Computed properties of VCu3 (P63/mmc)

This crystal was derived from VAu3 (P4/mmm) by replacing Au by Cu, then relaxing it anew from a structure of space group P63/mmc.

How was it computed?
The geometry is from r2SCAN (our DFT code, 500 eV cutoff) under symmetry constraints. Values from the hybrid HSE06 (our DFT code) and PBEsol (our DFT code) follow a separate relaxation.

Computing times, on virtual CPUs of a shared AMD EPYC server
Method | k-points | One run
r2SCAN (our DFT code) | 9×9×9 | 86 s on 1 CPU
r2SCAN (GPAW) | 9×9×9 | not given
PBEsol (our DFT code) | 9×9×9 | 67 s on 1 CPU
OFR2 (VASP) | 9×9×9 | not given
r2SCAN (our DFT code, second run) | 9×9×9 | 51 s on 1 CPU
HSE06 (our DFT code) | 7×7×7 | 51 s on 12 CPUs
One run is the wall time to compute the 8-atom cell from scratch, at fixed geometry with those k-points, plus any analysis of its bands, orbitals and charges, which differs between methods.

r2SCAN tends to overstate a metal's moments. HSE06 tends to make a metal's bands too wide and its moments too large, so a GGA is often nearer to measurement. The density of states is a broadened average over interpolated bands, and can be 20% or more from the value at the Fermi level itself. Bulk VCu3 (P63/mmc) was computed with parallel spins. At its relaxed geometry under PBEsol, the lower of two antiparallel starts ends about 65 meV per magnetic atom lower, so the moment, gap and stability given are not the ground state's. That test may not hold for r2SCAN, which finds much larger moments.

Where are the atoms?
The crystal is hexagonal (P63/mmc). Its primitive cell in POSCAR format:
VCu3
1.0
5.216 0 0
-2.608 4.5172 0
0 0 4.2065
V Cu
2 6
Direct
0.3333 0.6667 0.25
0.6667 0.3333 0.75
0.8366 0.6731 0.25
0.1634 0.3269 0.75
0.1634 0.8366 0.75
0.8366 0.1634 0.25
0.3269 0.1634 0.25
0.6731 0.8366 0.75

What is known of its stability?
At 0 K, PBEsol finds no imaginary vibration at the zone centre. In r2SCAN another structure, of space group P4/mmm, lies 100 meV/atom lower.

What does the calculation predict?
Property | Method and value
Formation energy (eV/atom) | r2SCAN gives 0.162, HSE06 gives 0.073, PBEsol gives 0.201
Spin moment per atom (μB) | r2SCAN gives 0.63, HSE06 gives 0.76, PBEsol gives 0.39
Volume per atom (Å³) | r2SCAN gives 12.39, HSE06 gives 13.22, PBEsol gives 11.99
Density of states at E_F (states/eV per atom) | r2SCAN gives 0.87, HSE06 gives 0.34, PBEsol gives 0.88

It has no band gap in r2SCAN, and the states at the Fermi level are mainly V d. It has none in HSE06 either.